CsMnF3 (P63/mmc)

The starting structure is Materials Project mp-558702.

Method
VASP relaxed the atoms and the lattice in PBE+U, with PBE PAW potentials (F, Mn_pv, Cs_sv), a 520 eV cutoff, Gaussian smearing of 0.05 eV, U = 3.9 eV on Mn d and 4×4×2 k-points along the computed cell's own vectors. r2SCAN was run once at that geometry, with no U, from the same starting spins. The spins are collinear and spin–orbit coupling is left out, so no moment has an orbital part. An atom's moment is the part within a sphere round it, so the atoms' moments needn't add up to the cell's. In a test, such moments on V to Ni lay typically 0.2 to 0.4 μB from measured ordered moments. In a test, a search of spin orders like the one below ended with antiparallel spins for three in four known antiferromagnets, and with parallel ones for seven in eight ferromagnets.

Computing times, on virtual CPUs of a shared Intel Xeon server
Method | k-points | Work | Runs | Total CPU time
PBE+U (VASP) | 4×4×2 | 1 cell of 30 atoms, relaxed | 6 | 3.9 h
r2SCAN (VASP) | 4×4×2 | 1 cell of 30 atoms, fixed geometry | 1 | 2.4 h
A total includes any relaxation, mostly from another method's geometry, and further runs for band edges, spin states, other properties or references, whose cells and meshes can differ.

The PBE+U formation energy is against the pure elements, each relaxed by the same method but with no U on Mn. It includes the fitted corrections of Wang et al. (2021) that the Materials Project uses: −0.462 eV for each F and −1.668 eV for each Mn. In a test on known compounds, such values lay typically 0.05 eV per atom from measured enthalpies, and over 0.18 in one case of ten. It doesn't show whether the crystal is stable against other compounds.

Structure
The crystal is hexagonal (P63/mmc). Its 30-atom cell in extended XYZ format, in Å:
30
Lattice="6.3272 0 0 -3.1636 5.4795 0 0 0 15.3594" pbc="T T T"
F -1.593 4.573 8.897
F 0 1.814 14.142
F 1.593 4.573 14.142
F -1.593 4.573 14.142
F 4.757 0.907 6.462
F 1.571 0.907 1.217
F -1.371 2.862 11.52
F 3.164 0.244 3.84
F 1.793 2.618 3.84
F 1.371 2.862 11.52
F 0 5.236 11.52
F 4.534 2.618 3.84
F 1.593 4.573 8.897
F 3.164 3.666 1.217
F 4.757 0.907 1.217
F 1.571 0.907 6.462
F 0 1.814 8.897
F 3.164 3.666 6.462
Mn 0 0 7.68
Mn 3.164 1.826 2.333
Mn 0 3.653 10.013
Mn 0 3.653 13.026
Mn 3.164 1.826 5.347
Mn 0 0 0
Cs 0 0 11.52
Cs 0 0 3.84
Cs 3.164 1.826 9.18
Cs 0 3.653 1.501
Cs 0 3.653 6.179
Cs 3.164 1.826 13.859

Spin moments in μB, in the same order of atoms:
PBE+U: 0.00 0.00 0.00 0.00 0.00 0.00 0.00 0.00 0.00 0.00 0.00 0.00 0.00 0.00 0.00 0.00 0.00 0.00 4.67 4.66 −4.66 4.66 −4.66 −4.67 0.00 0.00 0.00 0.00 0.00 0.00
r2SCAN: 0.00 0.00 0.00 0.00 0.00 0.00 0.00 0.00 0.00 0.00 0.00 0.00 0.00 0.00 0.00 0.00 0.00 0.00 4.61 4.60 −4.60 4.60 −4.60 −4.61 0.00 0.00 0.00 0.00 0.00 0.00

Results
Property | Method and value
Net spin moment of the 30-atom cell | PBE+U gives 0.00 μB, r2SCAN gives 0.00 μB
Formation energy | PBE+U gives −3.011 eV/atom
Volume | PBE+U gives 17.75 Å³ per atom

In PBE+U the state given has antiparallel spins that cancel, and a gap at the computed k-points. Its spins started with sizes of 5 μB on Mn. The crystal was first relaxed from a start with parallel spins, and two other patterns of signs were then tried at that geometry. The lower lay 13 meV per atom of Mn below the first state, so it was relaxed in its turn and is the one given. The first had parallel spins, with a net moment of 30.00 μB for this cell. An order that wasn't tried may lie lower. The relaxation kept the symmetry of the atoms and their starting spins. Any distortions of under 0.02 Å were then averaged out.

Experiment
The measured lattice constant a is 6.213 Å (Zalkin et al., 1962), while PBE+U gives 6.327 Å. The measured lattice constant c is 15.074 Å (Zalkin et al., 1962), while PBE+U gives 15.359 Å.